Relaxed structures: ZrTiS6

In ZrTiS6, a fraction x of the S atoms was replaced by Se. Every composition used one cell of 8 atoms with 6 of these sites, and the atoms and the lattice relaxed.

ZrTiS6 (Pm), relaxed in LDA (VASP):
{"group": "Pm", "cell": {"a": 4.939, "b": 3.463, "c": 8.714, "beta": 97.06}, "sites": [["S", "1a", 0.2589, 0, 0.5443], ["S", "1a", 0.3823, 0, 0.1729], ["S", "1a", 0.9705, 0, 0.1756], ["S", "1b", 0.0377, 0.5, 0.8343], ["S", "1b", 0.6184, 0.5, 0.8406], ["S", "1b", 0.7349, 0.5, 0.437], ["Ti", "1b", 0.2144, 0.5, 0.3409], ["Zr", "1a", 0.7829, 0, 0.6544]]}

ZrTiS6 (Pm), relaxed in SCAN+rVV10 (VASP):
{"group": "Pm", "cell": {"a": 5.08, "b": 3.528, "c": 8.917, "beta": 97.21}, "sites": [["S", "1a", 0.2593, 0, 0.5432], ["S", "1a", 0.3772, 0, 0.1785], ["S", "1a", 0.9782, 0, 0.1788], ["S", "1b", 0.0297, 0.5, 0.83], ["S", "1b", 0.6236, 0.5, 0.8342], ["S", "1b", 0.7351, 0.5, 0.4394], ["Ti", "1b", 0.2133, 0.5, 0.3447], ["Zr", "1a", 0.7835, 0, 0.6512]]}

ZrTiS6 (Pm), relaxed in optB88-vdW (SIESTA):
{"group": "Pm", "cell": {"a": 5.122, "b": 3.545, "c": 8.968, "beta": 97.26}, "sites": [["S", "1a", 0.2595, 0, 0.5448], ["S", "1a", 0.3792, 0, 0.1745], ["S", "1a", 0.9722, 0, 0.1787], ["S", "1b", 0.0352, 0.5, 0.83], ["S", "1b", 0.6207, 0.5, 0.8364], ["S", "1b", 0.7351, 0.5, 0.4395], ["Ti", "1b", 0.2152, 0.5, 0.3437], ["Zr", "1a", 0.7829, 0, 0.6524]]}

ZrTiSe2S4 (Pm), relaxed in rVV10 (our DFT code):
{"group": "Pm", "cell": {"a": 5.206, "b": 3.617, "c": 9.131, "beta": 96.82}, "sites": [["S", "1a", 0.2568, 0, 0.5395], ["S", "1a", 0.3758, 0, 0.1748], ["S", "1a", 0.9799, 0, 0.1779], ["S", "1b", 0.0422, 0.5, 0.8182], ["Se", "1b", 0.6181, 0.5, 0.8583], ["Se", "1b", 0.7321, 0.5, 0.4347], ["Ti", "1b", 0.2133, 0.5, 0.3386], ["Zr", "1a", 0.7818, 0, 0.6579]]}

ZrTiSe2S4 (Pm), relaxed in HSE06+D3(BJ) (our DFT code):
{"group": "Pm", "cell": {"a": 5.038, "b": 3.52, "c": 8.83, "beta": 97.13}, "sites": [["S", "1a", 0.2568, 0, 0.5401], ["S", "1a", 0.374, 0, 0.1713], ["S", "1a", 0.9734, 0, 0.1753], ["S", "1b", 0.0488, 0.5, 0.8231], ["Se", "1b", 0.6209, 0.5, 0.8612], ["Se", "1b", 0.7314, 0.5, 0.433], ["Ti", "1b", 0.2115, 0.5, 0.3366], ["Zr", "1a", 0.7832, 0, 0.6593]]}

ZrTiSe3S3 (Pm), relaxed in rVV10 (our DFT code):
{"group": "Pm", "cell": {"a": 5.266, "b": 3.638, "c": 9.241, "beta": 98.33}, "sites": [["S", "1a", 0.9568, 0, 0.1926], ["S", "1b", 0.0514, 0.5, 0.8162], ["S", "1b", 0.7311, 0.5, 0.4441], ["Se", "1a", 0.2635, 0, 0.5459], ["Se", "1a", 0.3669, 0, 0.1569], ["Se", "1b", 0.6341, 0.5, 0.8525], ["Ti", "1b", 0.2062, 0.5, 0.3384], ["Zr", "1a", 0.7899, 0, 0.6533]]}

ZrTiSe3S3 (Pm), relaxed in LDA (VASP):
{"group": "Pm", "cell": {"a": 5.039, "b": 3.539, "c": 8.982, "beta": 98.33}, "sites": [["S", "1a", 0.9447, 0, 0.1925], ["S", "1b", 0.0645, 0.5, 0.8167], ["S", "1b", 0.7309, 0.5, 0.4422], ["Se", "1a", 0.2632, 0, 0.5452], ["Se", "1a", 0.3686, 0, 0.1543], ["Se", "1b", 0.6329, 0.5, 0.8566], ["Ti", "1b", 0.2037, 0.5, 0.3363], ["Zr", "1a", 0.7915, 0, 0.6562]]}

ZrTiSe3S3 (Pm), relaxed in SCAN+rVV10 (VASP):
{"group": "Pm", "cell": {"a": 5.2, "b": 3.592, "c": 9.181, "beta": 98.41}, "sites": [["S", "1a", 0.9571, 0, 0.193], ["S", "1b", 0.0515, 0.5, 0.8164], ["S", "1b", 0.7313, 0.5, 0.4438], ["Se", "1a", 0.263, 0, 0.5452], ["Se", "1a", 0.3669, 0, 0.1605], ["Se", "1b", 0.6344, 0.5, 0.8491], ["Ti", "1b", 0.2059, 0.5, 0.3396], ["Zr", "1a", 0.79, 0, 0.6523]]}

ZrTiSe3S3 (Pm), relaxed in r2SCAN+D3(BJ)-ATM (our DFT code):
{"group": "Pm", "cell": {"a": 5.221, "b": 3.595, "c": 9.192, "beta": 98.14}, "sites": [["S", "1a", 0.9616, 0, 0.1939], ["S", "1b", 0.0461, 0.5, 0.815], ["S", "1b", 0.7319, 0.5, 0.4438], ["Se", "1a", 0.2628, 0, 0.5457], ["Se", "1a", 0.3684, 0, 0.1621], ["Se", "1b", 0.6327, 0.5, 0.8475], ["Ti", "1b", 0.208, 0.5, 0.3409], ["Zr", "1a", 0.7884, 0, 0.6511]]}

ZrTiSe3S3 (Pm), relaxed in HSE06+D3(BJ) (our DFT code):
{"group": "Pm", "cell": {"a": 5.095, "b": 3.539, "c": 8.905, "beta": 98.29}, "sites": [["S", "1a", 0.9539, 0, 0.1876], ["S", "1b", 0.0545, 0.5, 0.8219], ["S", "1b", 0.7315, 0.5, 0.4412], ["Se", "1a", 0.2628, 0, 0.5463], ["Se", "1a", 0.3692, 0, 0.1553], ["Se", "1b", 0.6323, 0.5, 0.8557], ["Ti", "1b", 0.2061, 0.5, 0.3367], ["Zr", "1a", 0.7898, 0, 0.6553]]}

ZrTiSe3S3 (Pm), relaxed in optB88-vdW (SIESTA):
{"group": "Pm", "cell": {"a": 5.28, "b": 3.629, "c": 9.307, "beta": 98.88}, "sites": [["S", "1a", 0.9497, 0, 0.1971], ["S", "1b", 0.0583, 0.5, 0.8116], ["S", "1b", 0.73, 0.5, 0.4443], ["Se", "1a", 0.2646, 0, 0.5466], ["Se", "1a", 0.3637, 0, 0.1582], ["Se", "1b", 0.6374, 0.5, 0.8501], ["Ti", "1b", 0.2041, 0.5, 0.3404], ["Zr", "1a", 0.7922, 0, 0.6517]]}

ZrTiSe5S (Pm), relaxed in rVV10 (our DFT code):
{"group": "Pm", "cell": {"a": 5.393, "b": 3.684, "c": 9.371, "beta": 97.41}, "sites": [["S", "1a", 0.9714, 0, 0.1909], ["Se", "1a", 0.2588, 0, 0.5436], ["Se", "1a", 0.3757, 0, 0.1609], ["Se", "1b", 0.058, 0.5, 0.828], ["Se", "1b", 0.6149, 0.5, 0.8463], ["Se", "1b", 0.7303, 0.5, 0.4377], ["Ti", "1b", 0.2077, 0.5, 0.3353], ["Zr", "1a", 0.7833, 0, 0.6573]]}

ZrTiSe5S (Pm), relaxed in HSE06+D3(BJ) (our DFT code):
{"group": "Pm", "cell": {"a": 5.198, "b": 3.577, "c": 9.023, "beta": 97.74}, "sites": [["S", "1a", 0.9642, 0, 0.1855], ["Se", "1a", 0.2586, 0, 0.5441], ["Se", "1a", 0.3741, 0, 0.1582], ["Se", "1b", 0.0652, 0.5, 0.8329], ["Se", "1b", 0.6173, 0.5, 0.8511], ["Se", "1b", 0.7297, 0.5, 0.4354], ["Ti", "1b", 0.2059, 0.5, 0.3334], ["Zr", "1a", 0.785, 0, 0.6593]]}

ZrTiSe6 (Pm), relaxed in rVV10 (our DFT code):
{"group": "Pm", "cell": {"a": 5.453, "b": 3.704, "c": 9.453, "beta": 97.24}, "sites": [["Se", "1a", 0.2591, 0, 0.5446], ["Se", "1a", 0.3908, 0, 0.1716], ["Se", "1a", 0.9585, 0, 0.1796], ["Se", "1b", 0.0504, 0.5, 0.8277], ["Se", "1b", 0.6101, 0.5, 0.8403], ["Se", "1b", 0.7338, 0.5, 0.4402], ["Ti", "1b", 0.2146, 0.5, 0.3396], ["Zr", "1a", 0.7826, 0, 0.6565]]}

ZrTiSe6 (Pm), relaxed in LDA (VASP):
{"group": "Pm", "cell": {"a": 5.218, "b": 3.555, "c": 9.142, "beta": 96.82}, "sites": [["Se", "1a", 0.2599, 0, 0.546], ["Se", "1a", 0.4035, 0, 0.1689], ["Se", "1a", 0.954, 0, 0.175], ["Se", "1b", 0.062, 0.5, 0.8343], ["Se", "1b", 0.5851, 0.5, 0.8398], ["Se", "1b", 0.7358, 0.5, 0.4369], ["Ti", "1b", 0.2157, 0.5, 0.3356], ["Zr", "1a", 0.7842, 0, 0.6635]]}

ZrTiSe6 (Pm), relaxed in HSE06+D3(BJ) (our DFT code):
{"group": "Pm", "cell": {"a": 5.244, "b": 3.595, "c": 9.095, "beta": 97.59}, "sites": [["Se", "1a", 0.2593, 0, 0.545], ["Se", "1a", 0.388, 0, 0.1667], ["Se", "1a", 0.9511, 0, 0.1756], ["Se", "1b", 0.0586, 0.5, 0.8325], ["Se", "1b", 0.6133, 0.5, 0.8464], ["Se", "1b", 0.7329, 0.5, 0.438], ["Ti", "1b", 0.2123, 0.5, 0.3373], ["Zr", "1a", 0.7845, 0, 0.6586]]}

ZrTiSe6 (Pm), relaxed in optB88-vdW (SIESTA):
{"group": "Pm", "cell": {"a": 5.511, "b": 3.699, "c": 9.494, "beta": 97.56}, "sites": [["Se", "1a", 0.2597, 0, 0.5454], ["Se", "1a", 0.3911, 0, 0.1749], ["Se", "1a", 0.9567, 0, 0.1815], ["Se", "1b", 0.0516, 0.5, 0.8249], ["Se", "1b", 0.6096, 0.5, 0.8361], ["Se", "1b", 0.7336, 0.5, 0.4407], ["Ti", "1b", 0.2144, 0.5, 0.3417], ["Zr", "1a", 0.7833, 0, 0.6546]]}
